Relaxed structures: Sc4AsSe3

Biaxial strain was applied to Sc4AsSe3 in the (001) plane. Positive strain is tensile. Indices refer to the conventional cell of the ordered crystal (Cmmm). On the cubic axes of the simpler crystal in which As and Se aren't told apart, (001) is of the type {110}. The atoms and the rest of the lattice relaxed, so that the only stress is the imposed one.

Sc4AsSe3 (Cmmm), relaxed in r2SCAN (our DFT code):
{"group": "Cmmm", "cell": {"a": 7.755, "b": 10.948, "c": 3.858}, "sites": [["As", "2c", 0, 0.5, 0.5], ["Sc", "4g", 0.2372, 0.5, 0], ["Sc", "4j", 0, 0.2577, 0.5], ["Se", "2d", 0, 0, 0.5], ["Se", "4e", 0.25, 0.25, 0]]}

Sc4AsSe3 (Cmmm), relaxed in LDA (VASP):
{"group": "Cmmm", "cell": {"a": 7.587, "b": 10.722, "c": 3.782}, "sites": [["As", "2c", 0, 0.5, 0.5], ["Sc", "4g", 0.2408, 0.5, 0], ["Sc", "4j", 0, 0.2555, 0.5], ["Se", "2d", 0, 0, 0.5], ["Se", "4e", 0.25, 0.25, 0]]}

Sc4AsSe3 (Cmmm), relaxed in vdW-DF2 (VASP):
{"group": "Cmmm", "cell": {"a": 7.974, "b": 11.26, "c": 3.968}, "sites": [["As", "2c", 0, 0.5, 0.5], ["Sc", "4g", 0.2361, 0.5, 0], ["Sc", "4j", 0, 0.2585, 0.5], ["Se", "2d", 0, 0, 0.5], ["Se", "4e", 0.25, 0.25, 0]]}

Sc4AsSe3 (Cmmm), relaxed in r2SCAN+rVV10 (our DFT code):
{"group": "Cmmm", "cell": {"a": 7.725, "b": 10.907, "c": 3.844}, "sites": [["As", "2c", 0, 0.5, 0.5], ["Sc", "4g", 0.2379, 0.5, 0], ["Sc", "4j", 0, 0.2573, 0.5], ["Se", "2d", 0, 0, 0.5], ["Se", "4e", 0.25, 0.25, 0]]}

Sc4AsSe3 (Cmmm), relaxed in HSE06 (our DFT code):
{"group": "Cmmm", "cell": {"a": 7.746, "b": 10.905, "c": 3.84}, "sites": [["As", "2c", 0, 0.5, 0.5], ["Sc", "4g", 0.236, 0.5, 0], ["Sc", "4j", 0, 0.2585, 0.5], ["Se", "2d", 0, 0, 0.5], ["Se", "4e", 0.25, 0.25, 0]]}

Sc4AsSe3 (Cmmm), +1% biaxial strain in the (001) plane, relaxed in r2SCAN (our DFT code):
{"group": "Cmmm", "cell": {"a": 7.834, "b": 11.058, "c": 3.83}, "sites": [["As", "2c", 0, 0.5, 0.5], ["Sc", "4g", 0.2371, 0.5, 0], ["Sc", "4j", 0, 0.2589, 0.5], ["Se", "2d", 0, 0, 0.5], ["Se", "4e", 0.25, 0.25, 0]]}

Sc4AsSe3 (Cmmm), +1% biaxial strain in the (001) plane, relaxed in PBEsol (our DFT code):
{"group": "Cmmm", "cell": {"a": 7.732, "b": 10.922, "c": 3.784}, "sites": [["As", "2c", 0, 0.5, 0.5], ["Sc", "4g", 0.2394, 0.5, 0], ["Sc", "4j", 0, 0.2572, 0.5], ["Se", "2d", 0, 0, 0.5], ["Se", "4e", 0.25, 0.25, 0]]}

Sc4AsSe3 (Cmmm), +1% biaxial strain in the (001) plane, relaxed in vdW-DF2 (VASP):
{"group": "Cmmm", "cell": {"a": 8.054, "b": 11.372, "c": 3.939}, "sites": [["As", "2c", 0, 0.5, 0.5], ["Sc", "4g", 0.2362, 0.5, 0], ["Sc", "4j", 0, 0.2597, 0.5], ["Se", "2d", 0, 0, 0.5], ["Se", "4e", 0.25, 0.25, 0]]}

Sc4AsSe3 (Cmmm), +1% biaxial strain in the (001) plane, relaxed in r2SCAN+rVV10 (our DFT code):
{"group": "Cmmm", "cell": {"a": 7.802, "b": 11.016, "c": 3.816}, "sites": [["As", "2c", 0, 0.5, 0.5], ["Sc", "4g", 0.2377, 0.5, 0], ["Sc", "4j", 0, 0.2583, 0.5], ["Se", "2d", 0, 0, 0.5], ["Se", "4e", 0.25, 0.25, 0]]}

Sc4AsSe3 (Cmmm), +1% biaxial strain in the (001) plane, relaxed in HSE06 (our DFT code):
{"group": "Cmmm", "cell": {"a": 7.823, "b": 11.014, "c": 3.813}, "sites": [["As", "2c", 0, 0.5, 0.5], ["Sc", "4g", 0.2357, 0.5, 0], ["Sc", "4j", 0, 0.2598, 0.5], ["Se", "2d", 0, 0, 0.5], ["Se", "4e", 0.25, 0.25, 0]]}

Sc4AsSe3 (Cmmm), +2% biaxial strain in the (001) plane, relaxed in r2SCAN (our DFT code):
{"group": "Cmmm", "cell": {"a": 7.911, "b": 11.167, "c": 3.805}, "sites": [["As", "2c", 0, 0.5, 0.5], ["Sc", "4g", 0.2369, 0.5, 0], ["Sc", "4j", 0, 0.2601, 0.5], ["Se", "2d", 0, 0, 0.5], ["Se", "4e", 0.25, 0.25, 0]]}

Sc4AsSe3 (Cmmm), +2% biaxial strain in the (001) plane, relaxed in PBEsol (our DFT code):
{"group": "Cmmm", "cell": {"a": 7.808, "b": 11.03, "c": 3.758}, "sites": [["As", "2c", 0, 0.5, 0.5], ["Sc", "4g", 0.2393, 0.5, 0], ["Sc", "4j", 0, 0.2583, 0.5], ["Se", "2d", 0, 0, 0.5], ["Se", "4e", 0.25, 0.25, 0]]}

Sc4AsSe3 (Cmmm), +2% biaxial strain in the (001) plane, relaxed in vdW-DF2 (VASP):
{"group": "Cmmm", "cell": {"a": 8.134, "b": 11.484, "c": 3.912}, "sites": [["As", "2c", 0, 0.5, 0.5], ["Sc", "4g", 0.2364, 0.5, 0], ["Sc", "4j", 0, 0.261, 0.5], ["Se", "2d", 0, 0, 0.5], ["Se", "4e", 0.25, 0.25, 0]]}

Sc4AsSe3 (Cmmm), +2% biaxial strain in the (001) plane, relaxed in r2SCAN+rVV10 (our DFT code):
{"group": "Cmmm", "cell": {"a": 7.879, "b": 11.125, "c": 3.791}, "sites": [["As", "2c", 0, 0.5, 0.5], ["Sc", "4g", 0.2376, 0.5, 0], ["Sc", "4j", 0, 0.2595, 0.5], ["Se", "2d", 0, 0, 0.5], ["Se", "4e", 0.25, 0.25, 0]]}

Sc4AsSe3 (Cmmm), +2% biaxial strain in the (001) plane, relaxed in HSE06 (our DFT code):
{"group": "Cmmm", "cell": {"a": 7.901, "b": 11.123, "c": 3.788}, "sites": [["As", "2c", 0, 0.5, 0.5], ["Sc", "4g", 0.2356, 0.5, 0], ["Sc", "4j", 0, 0.2611, 0.5], ["Se", "2d", 0, 0, 0.5], ["Se", "4e", 0.25, 0.25, 0]]}

Sc4AsSe3 (Cmmm), +3% biaxial strain in the (001) plane, relaxed in r2SCAN (our DFT code):
{"group": "Cmmm", "cell": {"a": 7.989, "b": 11.277, "c": 3.781}, "sites": [["As", "2c", 0, 0.5, 0.5], ["Sc", "4g", 0.2368, 0.5, 0], ["Sc", "4j", 0, 0.2614, 0.5], ["Se", "2d", 0, 0, 0.5], ["Se", "4e", 0.25, 0.25, 0]]}

Sc4AsSe3 (Cmmm), +3% biaxial strain in the (001) plane, relaxed in PBEsol (our DFT code):
{"group": "Cmmm", "cell": {"a": 7.885, "b": 11.138, "c": 3.733}, "sites": [["As", "2c", 0, 0.5, 0.5], ["Sc", "4g", 0.2391, 0.5, 0], ["Sc", "4j", 0, 0.2596, 0.5], ["Se", "2d", 0, 0, 0.5], ["Se", "4e", 0.25, 0.25, 0]]}

Sc4AsSe3 (Cmmm), +3% biaxial strain in the (001) plane, relaxed in LDA (VASP):
{"group": "Cmmm", "cell": {"a": 7.815, "b": 11.044, "c": 3.701}, "sites": [["As", "2c", 0, 0.5, 0.5], ["Sc", "4g", 0.2402, 0.5, 0], ["Sc", "4j", 0, 0.2587, 0.5], ["Se", "2d", 0, 0, 0.5], ["Se", "4e", 0.25, 0.25, 0]]}

Sc4AsSe3 (Cmmm), +3% biaxial strain in the (001) plane, relaxed in vdW-DF2 (VASP):
{"group": "Cmmm", "cell": {"a": 8.214, "b": 11.597, "c": 3.887}, "sites": [["As", "2c", 0, 0.5, 0.5], ["Sc", "4g", 0.2365, 0.5, 0], ["Sc", "4j", 0, 0.2623, 0.5], ["Se", "2d", 0, 0, 0.5], ["Se", "4e", 0.25, 0.25, 0]]}

Sc4AsSe3 (Cmmm), +3% biaxial strain in the (001) plane, relaxed in r2SCAN+rVV10 (our DFT code):
{"group": "Cmmm", "cell": {"a": 7.956, "b": 11.235, "c": 3.767}, "sites": [["As", "2c", 0, 0.5, 0.5], ["Sc", "4g", 0.2375, 0.5, 0], ["Sc", "4j", 0, 0.2607, 0.5], ["Se", "2d", 0, 0, 0.5], ["Se", "4e", 0.25, 0.25, 0]]}

Sc4AsSe3 (Cmmm), +3% biaxial strain in the (001) plane, relaxed in HSE06 (our DFT code):
{"group": "Cmmm", "cell": {"a": 7.978, "b": 11.232, "c": 3.765}, "sites": [["As", "2c", 0, 0.5, 0.5], ["Sc", "4g", 0.2354, 0.5, 0], ["Sc", "4j", 0, 0.2625, 0.5], ["Se", "2d", 0, 0, 0.5], ["Se", "4e", 0.25, 0.25, 0]]}

Sc4AsSe3 (Cmmm), +3% biaxial strain in the (001) plane, other dimensions held, relaxed in r2SCAN (our DFT code):
{"group": "Cmmm", "cell": {"a": 7.989, "b": 11.277, "c": 3.858}, "sites": [["As", "2c", 0, 0.5, 0.5], ["Sc", "4g", 0.2354, 0.5, 0], ["Sc", "4j", 0, 0.2611, 0.5], ["Se", "2d", 0, 0, 0.5], ["Se", "4e", 0.25, 0.25, 0]]}

Sc4AsSe3 (Cmmm), +3% biaxial strain in the (001) plane, other dimensions held, relaxed in PBEsol (our DFT code):
{"group": "Cmmm", "cell": {"a": 7.885, "b": 11.138, "c": 3.813}, "sites": [["As", "2c", 0, 0.5, 0.5], ["Sc", "4g", 0.2377, 0.5, 0], ["Sc", "4j", 0, 0.2594, 0.5], ["Se", "2d", 0, 0, 0.5], ["Se", "4e", 0.25, 0.25, 0]]}

Sc4AsSe3 (Cmmm), +3% biaxial strain in the (001) plane, other dimensions held, relaxed in vdW-DF2 (VASP):
{"group": "Cmmm", "cell": {"a": 8.214, "b": 11.597, "c": 3.968}, "sites": [["As", "2c", 0, 0.5, 0.5], ["Sc", "4g", 0.2351, 0.5, 0], ["Sc", "4j", 0, 0.2618, 0.5], ["Se", "2d", 0, 0, 0.5], ["Se", "4e", 0.25, 0.25, 0]]}

Sc4AsSe3 (Cmmm), +3% biaxial strain in the (001) plane, other dimensions held, relaxed in r2SCAN+rVV10 (our DFT code):
{"group": "Cmmm", "cell": {"a": 7.956, "b": 11.235, "c": 3.844}, "sites": [["As", "2c", 0, 0.5, 0.5], ["Sc", "4g", 0.2361, 0.5, 0], ["Sc", "4j", 0, 0.2605, 0.5], ["Se", "2d", 0, 0, 0.5], ["Se", "4e", 0.25, 0.25, 0]]}

Sc4AsSe3 (Cmmm), +3% biaxial strain in the (001) plane, other dimensions held, relaxed in HSE06 (our DFT code):
{"group": "Cmmm", "cell": {"a": 7.978, "b": 11.232, "c": 3.84}, "sites": [["As", "2c", 0, 0.5, 0.5], ["Sc", "4g", 0.2337, 0.5, 0], ["Sc", "4j", 0, 0.2623, 0.5], ["Se", "2d", 0, 0, 0.5], ["Se", "4e", 0.25, 0.25, 0]]}
